Relaxed structures: Y2Sc3N5

The amount of C in Y2Sc3N5 was varied, by putting it in place of one N atom (next to 4 Sc and 2 Y) in cells of 20 and 10 atoms. In each cell the atoms and the lattice relaxed.

Y2Sc3N5 (Immm), relaxed in AM05 (VASP):
{"group": "Immm", "cell": {"a": 3.263, "b": 4.656, "c": 16.386}, "sites": [["N", "2b", 0, 0.5, 0.5], ["N", "4j", 0, 0.5, 0.0941], ["N", "4j", 0, 0.5, 0.3066], ["Sc", "2c", 0, 0, 0.5], ["Sc", "4i", 0, 0, 0.0955], ["Y", "4i", 0, 0, 0.303]]}

Y2Sc3N5 (Immm), relaxed in LDA (SIESTA):
{"group": "Immm", "cell": {"a": 3.239, "b": 4.622, "c": 16.275}, "sites": [["N", "2b", 0, 0.5, 0.5], ["N", "4j", 0, 0.5, 0.0937], ["N", "4j", 0, 0.5, 0.3071], ["Sc", "2c", 0, 0, 0.5], ["Sc", "4i", 0, 0, 0.0952], ["Y", "4i", 0, 0, 0.303]]}

C substituting for N (next to 4 Sc and 2 Y) in Y2Sc3N5 (Immm), 10% C, relaxed in r2SCAN (VASP):
20
Lattice="-3.3021 -4.719 0 -3.3021 4.719 0 -1.651 2.3595 -8.2881" pbc="T T T"
N -6.604 2.359 -8.266
N -3.302 2.359 -8.267
Sc -6.586 4.722 -8.266
Sc -3.32 4.716 -8.266
Sc -4.948 -2.344 -6.715
N -4.953 0 -6.713
Sc -4.958 2.344 -6.715
N -4.953 4.719 -6.728
N -6.604 2.359 -5.097
N -3.302 2.359 -5.08
Y -6.605 0.01 -5.011
Y -3.301 -0.01 -5.011
Y -4.939 2.36 -3.29
Y -1.665 2.359 -3.29
N -4.953 0 -3.231
N -1.651 0 -3.228
C -3.302 -2.36 -1.556
Sc -3.302 0.011 -1.585
N -3.302 2.359 -1.558
Sc -3.302 4.708 -1.585

C substituting for N (next to 4 Sc and 2 Y) in Y2Sc3N5 (Immm), 10% C, relaxed in PBEsol (Quantum ESPRESSO):
20
Lattice="-3.2702 -4.6761 0 -3.2705 4.6763 0 -1.6353 2.3382 -8.2096" pbc="T T T"
N -6.541 2.338 -8.19
N -3.27 2.338 -8.19
Sc -6.522 4.679 -8.186
Sc -3.289 4.673 -8.186
Sc -4.901 -2.323 -6.652
N -4.906 0 -6.655
Sc -4.91 2.323 -6.652
N -4.906 4.676 -6.67
N -6.541 2.338 -5.053
Y -6.541 0.01 -4.962
Y -3.27 -0.009 -4.962
N -3.27 2.338 -5.036
Y -4.892 2.338 -3.259
Y -1.649 2.338 -3.259
N -4.906 0 -3.196
N -1.635 0 -3.193
Sc -3.27 0.015 -1.567
Sc -3.271 4.661 -1.567
C -3.27 -2.338 -1.539
N -3.27 2.338 -1.54

C substituting for N (next to 4 Sc and 2 Y) in Y2Sc3N5 (Immm), 10% C, relaxed in AM05 (VASP):
20
Lattice="-3.2735 -4.6796 0 -3.2733 4.6794 0 -1.6366 2.3397 -8.2144" pbc="T T T"
N -6.547 2.34 -8.194
N -3.273 2.34 -8.195
Sc -6.528 4.682 -8.191
Sc -3.292 4.676 -8.191
Sc -4.905 -2.325 -6.655
N -4.91 0 -6.656
Sc -4.915 2.324 -6.655
N -4.91 4.679 -6.671
N -6.547 2.34 -5.052
Y -6.547 0.009 -4.965
Y -3.273 -0.01 -4.965
N -3.273 2.34 -5.035
Y -4.896 2.34 -3.262
Y -1.651 2.34 -3.262
N -4.91 0 -3.202
N -1.637 0 -3.199
Sc -3.273 0.014 -1.57
Sc -3.273 4.665 -1.57
C -3.273 -2.34 -1.542
N -3.273 2.34 -1.544

C substituting for N (next to 4 Sc and 2 Y) in Y2Sc3N5 (Immm), 10% C, relaxed in LDA (SIESTA):
20
Lattice="-3.2483 -4.6464 0 -3.2487 4.6466 0 -1.6243 2.3233 -8.1582" pbc="T T T"
N -6.497 2.324 -8.14
N -3.249 2.323 -8.141
Sc -6.479 4.65 -8.134
Sc -3.267 4.644 -8.134
Sc -4.868 -2.308 -6.611
N -4.873 0 -6.617
Sc -4.877 2.308 -6.611
N -4.873 4.647 -6.631
N -6.497 2.324 -5.027
N -3.249 2.323 -5.011
Y -6.498 0.009 -4.931
Y -3.248 -0.009 -4.931
N -4.873 0 -3.172
N -1.624 0 -3.168
Y -4.859 2.324 -3.238
Y -1.638 2.323 -3.238
Sc -3.248 0.017 -1.555
Sc -3.249 4.63 -1.555
C -3.248 -2.323 -1.527
N -3.249 2.323 -1.528

C substituting for N (next to 4 Sc and 2 Y) in Y2Sc3N5 (Immm), 20% C, relaxed in r2SCAN (VASP):
10
Lattice="-3.3044 0 0 0 -4.7272 0 -1.6522 -2.3636 8.3674" pbc="T T T"
N -1.652 -4.727 0.039
Sc -1.652 -2.364 0.072
Sc -3.304 -4.727 1.58
N -3.304 -2.364 1.595
N -1.652 -4.727 3.219
Y -1.652 -2.364 3.313
Y -3.304 -4.727 4.996
N -3.304 -2.364 5.097
C -1.652 -4.727 6.794
Sc -1.652 -2.364 6.764

C substituting for N (next to 4 Sc and 2 Y) in Y2Sc3N5 (Immm), 20% C, relaxed in PBEsol (Quantum ESPRESSO):
10
Lattice="-3.2737 0 0 0 -4.6851 0 -1.6368 -2.3426 8.2748" pbc="T T T"
N -1.637 -4.685 0.036
Sc -1.637 -2.343 0.068
Sc -3.274 -4.685 1.561
N -3.274 -2.343 1.57
N -1.637 -4.685 3.183
Y -1.637 -2.343 3.278
Y -3.274 -4.685 4.943
N -3.274 -2.343 5.046
C -1.637 -4.685 6.723
Sc -1.637 -2.343 6.692

C substituting for N (next to 4 Sc and 2 Y) in Y2Sc3N5 (Immm), 20% C, relaxed in AM05 (VASP):
10
Lattice="-3.2775 0 0 0 -4.6861 0 -1.6387 -2.3431 8.28" pbc="T T T"
N -1.639 -4.686 0.036
Sc -1.639 -2.343 0.066
Sc -3.277 -4.686 1.563
N -3.277 -2.343 1.574
N -1.639 -4.686 3.189
Y -1.639 -2.343 3.28
Y -3.277 -4.686 4.946
N -3.277 -2.343 5.046
C -1.639 -4.686 6.725
Sc -1.639 -2.343 6.695

C substituting for N (next to 4 Sc and 2 Y) in Y2Sc3N5 (Immm), 20% C, relaxed in LDA (SIESTA):
10
Lattice="-3.2524 0 0 0 -4.6535 0 -1.6262 -2.3268 8.2214" pbc="T T T"
N -1.626 -4.654 0.034
Sc -1.626 -2.327 0.066
Sc -3.252 -4.654 1.55
N -3.252 -2.327 1.557
N -1.626 -4.654 3.157
Y -1.626 -2.327 3.256
Y -3.252 -4.654 4.912
N -3.252 -2.327 5.021
C -1.626 -4.654 6.683
Sc -1.626 -2.327 6.651
